Relaxed structures: RbKSn2Bi2

One point defect at a time was put into RbKSn2Bi2: Sn vacancy (site 1 of 2); Bi vacancy (site 1 of 2); Bi interstitial. The perfect cell has 24 atoms. Its lattice was held, and the atoms relaxed.

RbKSn2Bi2 (P3m1), relaxed in r2SCAN+rVV10 (our DFT code):
{"group": "P3m1", "cell": {"a": 4.517, "c": 13.216}, "sites": [["Bi", "1a", 0, 0, 0.3137], ["Bi", "1b", "1/3", "2/3", 0.8007], ["K", "1b", "1/3", "2/3", 0.5], ["Rb", "1a", 0, 0, 0.9996], ["Sn", "1c", "2/3", "1/3", 0.2034], ["Sn", "1c", "2/3", "1/3", 0.6904]]}

RbKSn2Bi2 (P3m1), relaxed in BLYP (SIESTA):
{"group": "P3m1", "cell": {"a": 4.738, "c": 13.556}, "sites": [["Bi", "1a", 0, 0, 0.3141], ["Bi", "1c", "2/3", "1/3", 0.8002], ["K", "1c", "2/3", "1/3", 0.4988], ["Rb", "1a", 0, 0, 0.9983], ["Sn", "1b", "1/3", "2/3", 0.205], ["Sn", "1b", "1/3", "2/3", 0.6913]]}

A neutral Sn vacancy (site 1 of 2) in RbKSn2Bi2 (P3m1), 24-atom cell, relaxed in r2SCAN (our DFT code):
{"group": "P3m1", "cell": {"a": 9.1, "c": 13.374}, "sites": [["Bi", "1b", "1/3", "2/3", 0.2019], ["Bi", "1c", "2/3", "1/3", 0.6851], ["Bi", "3d", 0.166, 0.3319, 0.6849], ["Bi", "3d", 0.3184, 0.1592, 0.2079], ["K", "1b", "1/3", "2/3", 0.4974], ["K", "3d", 0.3357, 0.1678, 0.4959], ["Rb", "1c", "2/3", "1/3", 0.0084], ["Rb", "3d", 0.1669, 0.3337, 0.0003], ["Sn", "1a", 0, 0, 0.7946], ["Sn", "3d", 0.5001, 0.0003, 0.7934], ["Sn", "3d", 0.5011, 0.0023, 0.3085]]}

A neutral Sn vacancy (site 1 of 2) in RbKSn2Bi2 (P3m1), 24-atom cell, relaxed in PBEsol (our DFT code):
{"group": "P3m1", "cell": {"a": 9.01, "c": 13.232}, "sites": [["Bi", "1a", 0, 0, 0.6841], ["Bi", "1c", "2/3", "1/3", 0.2], ["Bi", "3d", 0.0005, 0.5002, 0.685], ["Bi", "3d", 0.1804, 0.3608, 0.2081], ["K", "1c", "2/3", "1/3", 0.4964], ["K", "3d", 0.1659, 0.3319, 0.4958], ["Rb", "1a", 0, 0, 0.0155], ["Rb", "3d", 0.5005, 0.001, 0.9984], ["Sn", "1b", "1/3", "2/3", 0.7952], ["Sn", "3d", 0.33, 0.165, 0.3073], ["Sn", "3d", 0.3315, 0.1658, 0.7949]]}

A neutral Sn vacancy (site 1 of 2) in RbKSn2Bi2 (P3m1), 24-atom cell, relaxed in r2SCAN+rVV10 (our DFT code):
{"group": "P3m1", "cell": {"a": 9.034, "c": 13.216}, "sites": [["Bi", "1a", 0, 0, 0.6828], ["Bi", "1c", "2/3", "1/3", 0.2004], ["Bi", "3d", 0.0009, 0.5005, 0.6843], ["Bi", "3d", 0.1772, 0.3545, 0.2082], ["K", "1c", "2/3", "1/3", 0.4976], ["K", "3d", 0.1668, 0.3336, 0.4956], ["Rb", "1a", 0, 0, 0.0116], ["Rb", "3d", 0.5004, 0.0008, 0.9995], ["Sn", "1b", "1/3", "2/3", 0.7953], ["Sn", "3d", 0.3312, 0.1656, 0.3087], ["Sn", "3d", 0.3315, 0.1658, 0.7942]]}

A neutral Sn vacancy (site 1 of 2) in RbKSn2Bi2 (P3m1), 24-atom cell, relaxed in BLYP (SIESTA):
{"group": "P3m1", "cell": {"a": 9.477, "c": 13.556}, "sites": [["Bi", "1a", 0, 0, 0.6848], ["Bi", "1c", "2/3", "1/3", 0.2013], ["Bi", "3d", 0.0017, 0.5008, 0.6828], ["Bi", "3d", 0.1721, 0.3442, 0.2067], ["K", "1c", "2/3", "1/3", 0.4988], ["K", "3d", 0.1642, 0.3283, 0.4977], ["Rb", "1a", 0, 0, 0.0122], ["Rb", "3d", 0.0005, 0.5002, 0.0021], ["Sn", "1b", "1/3", "2/3", 0.7929], ["Sn", "3d", 0.3313, 0.1657, 0.3085], ["Sn", "3d", 0.3341, 0.1671, 0.7921]]}

A neutral Bi vacancy (site 1 of 2) in RbKSn2Bi2 (P3m1), 24-atom cell, spin-polarized, relaxed in r2SCAN (our DFT code):
{"group": "P3m1", "cell": {"a": 9.1, "c": 13.374}, "sites": [["Bi", "1c", "2/3", "1/3", 0.2037], ["Bi", "3d", 0.1696, 0.3392, 0.2019], ["Bi", "3d", 0.5033, 0.0066, 0.6916], ["K", "1c", "2/3", "1/3", 0.4994], ["K", "3d", 0.1646, 0.3292, 0.5106], ["Rb", "1a", 0, 0, 0.0098], ["Rb", "3d", 0.5018, 0.0037, 0.9925], ["Sn", "1b", "1/3", "2/3", 0.3162], ["Sn", "1b", "1/3", "2/3", 0.7926], ["Sn", "3d", 0.2888, 0.1444, 0.7798], ["Sn", "3d", 0.3293, 0.1647, 0.3103]]}

A neutral Bi vacancy (site 1 of 2) in RbKSn2Bi2 (P3m1), 24-atom cell, spin-polarized, relaxed in PBEsol (our DFT code) (doubtful):
{"group": "P3m1", "cell": {"a": 9.01, "c": 13.232}, "sites": [["Bi", "1c", "2/3", "1/3", 0.2009], ["Bi", "3d", 0.1714, 0.3429, 0.2018], ["Bi", "3d", 0.5064, 0.0128, 0.6961], ["K", "1c", "2/3", "1/3", 0.4979], ["K", "3d", 0.165, 0.3299, 0.5119], ["Rb", "1a", 0, 0, 0.0198], ["Rb", "3d", 0.5008, 0.0015, 0.9916], ["Sn", "1b", "1/3", "2/3", 0.3195], ["Sn", "1b", "1/3", "2/3", 0.7914], ["Sn", "3d", 0.2606, 0.1303, 0.7737], ["Sn", "3d", 0.3299, 0.165, 0.309]]}

A neutral Bi vacancy (site 1 of 2) in RbKSn2Bi2 (P3m1), 24-atom cell, spin-polarized, relaxed in r2SCAN+rVV10 (our DFT code):
{"group": "P3m1", "cell": {"a": 9.034, "c": 13.216}, "sites": [["Bi", "1c", "2/3", "1/3", 0.2025], ["Bi", "3d", 0.1707, 0.3414, 0.2011], ["Bi", "3d", 0.5038, 0.0077, 0.6912], ["K", "1c", "2/3", "1/3", 0.4988], ["K", "3d", 0.1633, 0.3266, 0.5116], ["Rb", "1a", 0, 0, 0.013], ["Rb", "3d", 0.5023, 0.0047, 0.9917], ["Sn", "1b", "1/3", "2/3", 0.3191], ["Sn", "1b", "1/3", "2/3", 0.7929], ["Sn", "3d", 0.2826, 0.1413, 0.7791], ["Sn", "3d", 0.3288, 0.1644, 0.3105]]}

A neutral Bi vacancy (site 1 of 2) in RbKSn2Bi2 (P3m1), 24-atom cell, spin-polarized, relaxed in BLYP (SIESTA):
{"group": "P3m1", "cell": {"a": 9.477, "c": 13.556}, "sites": [["Bi", "1c", "2/3", "1/3", 0.2041], ["Bi", "3d", 0.1679, 0.3358, 0.2009], ["Bi", "3d", 0.5022, 0.0044, 0.6909], ["K", "1c", "2/3", "1/3", 0.5018], ["K", "3d", 0.1676, 0.3351, 0.5093], ["Rb", "1a", 0, 0, 0.0052], ["Rb", "3d", 0.5017, 0.0033, 0.997], ["Sn", "1b", "1/3", "2/3", 0.3119], ["Sn", "1b", "1/3", "2/3", 0.7939], ["Sn", "3d", 0.2975, 0.1487, 0.7798], ["Sn", "3d", 0.3296, 0.1648, 0.3104]]}

A neutral Bi interstitial in RbKSn2Bi2 (P3m1), 24-atom cell, relaxed in r2SCAN (our DFT code):
25
Lattice="9.0996 0 0 -4.5498 7.8805 0 0 0 13.3741" pbc="T T T"
Rb 2.317 3.813 0.081
Rb 6.584 3.979 0.127
Rb -0.254 7.813 0.117
Bi -0.126 2.655 2.601
Bi 2.134 6.509 2.618
Bi -2.547 6.604 2.646
Bi 4.478 2.519 2.698
Sn 6.81 1.231 4.093
Sn 2.102 1.346 4.092
Sn 4.362 5.164 4.092
Sn -0.213 5.286 4.053
K 4.538 2.443 6.498
K -2.573 6.631 6.487
K 2.165 6.473 6.599
K -0.088 2.701 6.663
Bi 6.592 4.069 8.924
Bi -0.223 7.687 8.884
Bi 8.9 0.038 9.148
Bi 2.505 3.791 9.136
Sn 6.391 1.411 10.364
Sn 2.233 1.092 10.582
Bi -0.195 3.591 10.738
Sn 4.575 5.36 10.674
Sn 1.363 6.131 10.811
Rb 8.692 0.169 13.162

A neutral Bi interstitial in RbKSn2Bi2 (P3m1), 24-atom cell, relaxed in PBEsol (our DFT code):
25
Lattice="9.0102 0 0 -4.5051 7.8031 0 0 0 13.2321" pbc="T T T"
Rb 2.349 3.727 0.044
Rb 6.564 3.988 0.091
Rb -0.254 7.688 0.124
Bi -0.099 2.688 2.549
Bi 4.503 2.459 2.637
Bi 2.114 6.406 2.561
Bi -2.575 6.578 2.601
Sn 6.822 1.184 4.041
Sn 2.103 1.381 4.048
Sn 4.315 5.067 4.049
Sn -0.253 5.289 4.02
K 4.56 2.36 6.415
K -2.644 6.62 6.406
K 2.158 6.357 6.533
K -0.071 2.742 6.615
Bi 6.483 4.101 8.846
Bi -0.264 7.519 8.753
Bi 8.723 0.098 9.082
Bi 2.603 3.695 9.083
Sn 6.18 1.443 10.275
Sn 2.214 1.005 10.504
Bi -0.161 3.463 10.566
Sn 4.536 5.402 10.647
Sn 1.377 6.044 10.691
Rb 8.547 0.234 13.049

A neutral Bi interstitial in RbKSn2Bi2 (P3m1), 24-atom cell, relaxed in r2SCAN+rVV10 (our DFT code):
25
Lattice="9.0345 0 0 -4.5172 7.8241 0 0 0 13.2162" pbc="T T T"
Rb 2.35 3.758 0.057
Rb 6.539 3.968 0.122
Rb -0.271 7.723 0.104
Bi -0.108 2.663 2.55
Bi 2.116 6.444 2.565
Bi -2.567 6.575 2.602
Bi 4.479 2.469 2.652
Sn -0.238 5.275 4.013
Sn 6.805 1.204 4.052
Sn 2.096 1.355 4.058
Sn 4.321 5.096 4.052
K 4.537 2.399 6.436
K -2.607 6.608 6.414
K 2.15 6.404 6.524
K -0.065 2.711 6.594
Bi 6.566 4.07 8.807
Bi -0.24 7.583 8.762
Bi 8.793 0.069 9.037
Bi 2.519 3.756 9.033
Sn 6.278 1.432 10.252
Sn 2.212 1.064 10.464
Bi -0.185 3.542 10.636
Sn 4.566 5.353 10.561
Sn 1.373 6.083 10.692
Rb 8.597 0.197 13.008

A neutral Bi interstitial in RbKSn2Bi2 (P3m1), 24-atom cell, relaxed in BLYP (SIESTA):
25
Lattice="9.4765 0 0 -4.7383 8.2069 0 0 0 13.5559" pbc="T T T"
Rb -0.253 8.202 0.148
Rb 2.328 4.022 0.152
Rb 6.853 4.131 0.162
Bi -0.157 2.728 2.652
Bi 4.615 2.667 2.734
Bi 2.215 6.812 2.67
Bi -2.606 6.856 2.681
Sn -0.193 5.473 4.118
Sn 7.026 1.314 4.161
Sn 2.178 1.374 4.153
Sn 4.552 5.421 4.153
K 4.677 2.57 6.584
K -2.609 6.859 6.594
K 2.255 6.769 6.703
K -0.106 2.772 6.756
Bi 6.842 4.162 9.011
Bi -0.204 8.086 8.974
Bi 2.548 3.98 9.221
Bi 4.614 8.193 9.211
Sn 6.782 1.407 10.472
Sn 2.338 1.176 10.701
Sn 4.76 5.531 10.777
Bi -0.239 3.786 10.876
Sn 1.349 6.393 10.947
Rb 9.142 0.111 13.395
